Relaxed structures: AgIn

Biaxial strain was applied to AgIn in the (001) plane. Positive strain is tensile. Indices refer to the conventional cell of the ordered crystal (C2/m). On the tetragonal axes of the simpler crystal in which Ag and In aren't told apart, (001) is of the type {101}. The atoms and the rest of the lattice relaxed, so that the only stress is the imposed one.

AgIn (C2/m), relaxed in r2SCAN (our DFT code):
{"group": "C2/m", "cell": {"a": 4.988, "b": 3.688, "c": 4.86, "beta": 109.27}, "sites": [["Ag", "2d", 0, 0.5, 0.5], ["In", "2a", 0, 0, 0]]}

AgIn (C2/m), relaxed in PBEsol (our DFT code):
{"group": "C2/m", "cell": {"a": 5.055, "b": 3.534, "c": 4.798, "beta": 109.26}, "sites": [["Ag", "2d", 0, 0.5, 0.5], ["In", "2a", 0, 0, 0]]}

AgIn (C2/m), relaxed in LDA (VASP):
{"group": "C2/m", "cell": {"a": 4.989, "b": 3.499, "c": 4.733, "beta": 109.36}, "sites": [["Ag", "2d", 0, 0.5, 0.5], ["In", "2a", 0, 0, 0]]}

AgIn (C2/m), relaxed in r2SCAN+SOC (our DFT code):
{"group": "C2/m", "cell": {"a": 4.982, "b": 3.689, "c": 4.852, "beta": 109.2}, "sites": [["Ag", "2d", 0, 0.5, 0.5], ["In", "2a", 0, 0, 0]]}

AgIn (C2/m), -1.5% biaxial strain in the (001) plane, relaxed in r2SCAN (our DFT code):
{"group": "C2/m", "cell": {"a": 4.913, "b": 3.632, "c": 4.902, "beta": 108.67}, "sites": [["Ag", "2d", 0, 0.5, 0.5], ["In", "2a", 0, 0, 0]]}

AgIn (C2/m), -1.5% biaxial strain in the (001) plane, relaxed in PBEsol (our DFT code):
{"group": "C2/m", "cell": {"a": 4.979, "b": 3.481, "c": 4.85, "beta": 108.89}, "sites": [["Ag", "2d", 0, 0.5, 0.5], ["In", "2a", 0, 0, 0]]}

AgIn (C2/m), -1.5% biaxial strain in the (001) plane, relaxed in r2SCAN+SOC (our DFT code):
{"group": "C2/m", "cell": {"a": 4.908, "b": 3.632, "c": 4.896, "beta": 108.66}, "sites": [["Ag", "2d", 0, 0.5, 0.5], ["In", "2a", 0, 0, 0]]}

AgIn (C2/m), -1.5% biaxial strain in the (001) plane, relaxed in LDA (CP2K):
{"group": "C2/m", "cell": {"a": 4.93, "b": 3.463, "c": 4.8, "beta": 108.96}, "sites": [["Ag", "2d", 0, 0.5, 0.5], ["In", "2a", 0, 0, 0]]}

AgIn (C2/m), +1.5% biaxial strain in the (001) plane, relaxed in r2SCAN (our DFT code):
{"group": "C2/m", "cell": {"a": 5.063, "b": 3.743, "c": 4.81, "beta": 109.67}, "sites": [["Ag", "2d", 0, 0.5, 0.5], ["In", "2a", 0, 0, 0]]}

AgIn (C2/m), +1.5% biaxial strain in the (001) plane, relaxed in PBEsol (our DFT code):
{"group": "C2/m", "cell": {"a": 5.13, "b": 3.587, "c": 4.756, "beta": 109.91}, "sites": [["Ag", "2d", 0, 0.5, 0.5], ["In", "2a", 0, 0, 0]]}

AgIn (C2/m), +1.5% biaxial strain in the (001) plane, relaxed in r2SCAN+SOC (our DFT code):
{"group": "C2/m", "cell": {"a": 5.058, "b": 3.742, "c": 4.803, "beta": 109.64}, "sites": [["Ag", "2d", 0, 0.5, 0.5], ["In", "2a", 0, 0, 0]]}

AgIn (C2/m), +1.5% biaxial strain in the (001) plane, relaxed in LDA (CP2K):
{"group": "C2/m", "cell": {"a": 5.081, "b": 3.568, "c": 4.698, "beta": 109.95}, "sites": [["Ag", "2d", 0, 0.5, 0.5], ["In", "2a", 0, 0, 0]]}

AgIn (C2/m), +3% biaxial strain in the (001) plane, relaxed in r2SCAN (our DFT code):
{"group": "C2/m", "cell": {"a": 5.137, "b": 3.798, "c": 4.747, "beta": 109.94}, "sites": [["Ag", "2d", 0, 0.5, 0.5], ["In", "2a", 0, 0, 0]]}

AgIn (C2/m), +3% biaxial strain in the (001) plane, relaxed in PBEsol (our DFT code):
{"group": "C2/m", "cell": {"a": 5.206, "b": 3.64, "c": 4.71, "beta": 110.44}, "sites": [["Ag", "2d", 0, 0.5, 0.5], ["In", "2a", 0, 0, 0]]}

AgIn (C2/m), +3% biaxial strain in the (001) plane, relaxed in LDA (VASP):
{"group": "C2/m", "cell": {"a": 5.138, "b": 3.605, "c": 4.637, "beta": 110.46}, "sites": [["Ag", "2d", 0, 0.5, 0.5], ["In", "2a", 0, 0, 0]]}

AgIn (C2/m), +3% biaxial strain in the (001) plane, relaxed in r2SCAN+SOC (our DFT code):
{"group": "C2/m", "cell": {"a": 5.132, "b": 3.798, "c": 4.744, "beta": 109.94}, "sites": [["Ag", "2d", 0, 0.5, 0.5], ["In", "2a", 0, 0, 0]]}

AgIn (C2/m), +3% biaxial strain in the (001) plane, other dimensions held, relaxed in r2SCAN (our DFT code):
{"group": "C2/m", "cell": {"a": 5.138, "b": 3.798, "c": 4.876, "beta": 109.79}, "sites": [["Ag", "2d", 0, 0.5, 0.5], ["In", "2a", 0, 0, 0]]}

AgIn (C2/m), +3% biaxial strain in the (001) plane, other dimensions held, relaxed in PBEsol (our DFT code):
{"group": "C2/m", "cell": {"a": 5.206, "b": 3.64, "c": 4.814, "beta": 109.8}, "sites": [["Ag", "2d", 0, 0.5, 0.5], ["In", "2a", 0, 0, 0]]}

AgIn (C2/m), +3% biaxial strain in the (001) plane, other dimensions held, relaxed in r2SCAN+SOC (our DFT code):
{"group": "C2/m", "cell": {"a": 5.133, "b": 3.798, "c": 4.869, "beta": 109.75}, "sites": [["Ag", "2d", 0, 0.5, 0.5], ["In", "2a", 0, 0, 0]]}

AgIn (C2/m), +3% biaxial strain in the (001) plane, other dimensions held, relaxed in LDA (CP2K):
{"group": "C2/m", "cell": {"a": 5.156, "b": 3.621, "c": 4.762, "beta": 109.89}, "sites": [["Ag", "2d", 0, 0.5, 0.5], ["In", "2a", 0, 0, 0]]}
